Tetragonal PdNi2Sn from first principles

The starting structure is a calculated one from the Alexandria database (agm001217839).

The geometry is from r2SCAN (our DFT code, 500 eV cutoff) under symmetry constraints. Values from the hybrid HSE06 (our DFT code) follow a separate relaxation.

Computing times, on virtual CPUs of a shared AMD EPYC server
Method | k-points | One run
r2SCAN (our DFT code) | 10×10×11 | 28 s on 1 CPU
r2SCAN (VASP) | 10×10×11 | not given
r2SCAN+rVV10 (our DFT code) | 10×10×11 | 23 s on 1 CPU
SCAN+rVV10 (VASP) | 10×10×11 | not given
HSE06 (our DFT code) | 8×8×9 | 44 s on 4 CPUs
One run is the wall time to compute the 4-atom cell from scratch, at fixed geometry with those k-points, plus any analysis of its bands, orbitals and charges, which differs between methods.

The properties listed below are for a state with no moment on Ni. The plasma energy is the unscreened one, from the bands' slopes on the Fermi surface, which was sampled on a fine grid of its own, and not on the k-mesh. It is not the plasmon's energy, which is shifted by transitions between bands. Among metals that have been measured, Drude fits to optical data mostly come within 10% of such values for simple and noble metals. They are up to about 40% lower for transition metals and their compounds, and lower still for strongly correlated ones. The mean over directions is a root mean square. The product ρλ of resistivity and mean free path follows from the Fermi surface alone, which was sampled on a fine grid of its own, and not on the k-mesh. It assumes one mean free path λ for all electrons, and gives neither ρ nor λ by itself. The smaller it is, the less resistivity a thin film's or wire's surfaces add. As a guide to real films it is rough: among metals that have been measured, fits to resistivity against thickness match it for some, and are larger for most, at times tenfold. The mean over directions is a harmonic one. HSE06 tends to make a metal's bands too wide and its moments too large, so a GGA is often nearer to measurement.

Formation energy (eV/atom): r2SCAN gives −0.210, HSE06 gives −0.300
Volume per atom (Å³): r2SCAN gives 13.76, HSE06 gives 13.72
Drude plasma energy (mean over directions), in eV: r2SCAN gives 1.75
Resistivity times mean free path, ρλ (mean over directions), in 10⁻¹⁶ Ω m²: r2SCAN gives 34.4

It has no band gap in r2SCAN, and the states at the Fermi level are mainly Ni d. It has none in HSE06 either.

At 0 K, PBEsol in our DFT code finds no imaginary vibration in a supercell of 256 atoms.

The crystal is tetragonal (P4/mmm). Its primitive cell in extended XYZ format, in Å:
4
Lattice="3.8491 0 0 0 3.8491 0 0 0 3.7137" pbc="T T T"
Ni 0 1.925 1.857
Ni 1.925 0 1.857
Pd 0 0 0
Sn 1.925 1.925 0